Relaxed structures: Ge

One point defect at a time was put into strained Ge: Ge interstitial; H interstitial; F interstitial. The perfect cell has 32 atoms. Its lattice was held, and the atoms relaxed.

Ge (R-3m), under +2% of biaxial strain in the (111) plane, relaxed in PBE (GPAW):
{"group": "R-3m", "cell": {"a": 4.153, "c": 9.911}, "sites": [["Ge", "6c", 0, 0, 0.3738]]}

A neutral Ge interstitial in Ge (R-3m), under +2% of biaxial strain in the (111) plane, 32-atom cell, relaxed in PBE (GPAW):
{"group": "R3m", "cell": {"a": 16.612, "c": 9.911}, "sites": [["Ge", "3a", 0, 0, 0.2403], ["Ge", "3a", 0, 0, 0.5074], ["Ge", "3a", 0, 0, 0.9881], ["Ge", "9b", 0.0082, 0.5041, 0.0019], ["Ge", "9b", 0.0839, 0.1679, 0.9195], ["Ge", "9b", 0.0851, 0.1702, 0.6681], ["Ge", "9b", 0.1677, 0.3354, 0.5858], ["Ge", "9b", 0.1695, 0.0848, 0.3295], ["Ge", "9b", 0.1757, 0.0879, 0.5892], ["Ge", "18c", 0.0002, 0.2502, 0.9982], ["Ge", "18c", 0.0828, 0.4154, 0.9164]]}

A neutral H interstitial in Ge (R-3m), under +2% of biaxial strain in the (111) plane, 32-atom cell, relaxed in PBE (GPAW):
{"group": "C2/m", "cell": {"a": 11.647, "b": 16.612, "c": 9.911, "beta": 124.56}, "sites": [["Ge", "4i", 0.1228, 0, 0.8724], ["Ge", "4i", 0.1241, 0, 0.6226], ["Ge", "4i", 0.1276, 0.5, 0.8865], ["Ge", "4i", 0.1685, 0.5, 0.6669], ["Ge", "8j", 0.0001, 0.3744, 0.8739], ["Ge", "8j", 0.0039, 0.1261, 0.8767], ["Ge", "8j", 0.1249, 0.2497, 0.6248], ["Ge", "8j", 0.1263, 0.2504, 0.8773], ["Ge", "8j", 0.2424, 0.1289, 0.3703], ["Ge", "8j", 0.2495, 0.1247, 0.6267], ["H", "2d", 0, 0.5, 0.5]]}

A neutral F interstitial in Ge (R-3m), under +2% of biaxial strain in the (111) plane, 32-atom cell, relaxed in PBE (GPAW):
{"group": "R3m", "cell": {"a": 16.612, "c": 9.911}, "sites": [["F", "3a", 0, 0, 0.5015], ["Ge", "3a", 0, 0, 0.0023], ["Ge", "3a", 0, 0, 0.2573], ["Ge", "9b", 0.0833, 0.1666, 0.9185], ["Ge", "9b", 0.0842, 0.1683, 0.6671], ["Ge", "9b", 0.1641, 0.0821, 0.5831], ["Ge", "9b", 0.1669, 0.3338, 0.5844], ["Ge", "9b", 0.1673, 0.3347, 0.3315], ["Ge", "9b", 0.1686, 0.0843, 0.3306], ["Ge", "18c", 0.0001, 0.2504, 0.251], ["Ge", "18c", 0.0834, 0.4167, 0.6656]]}
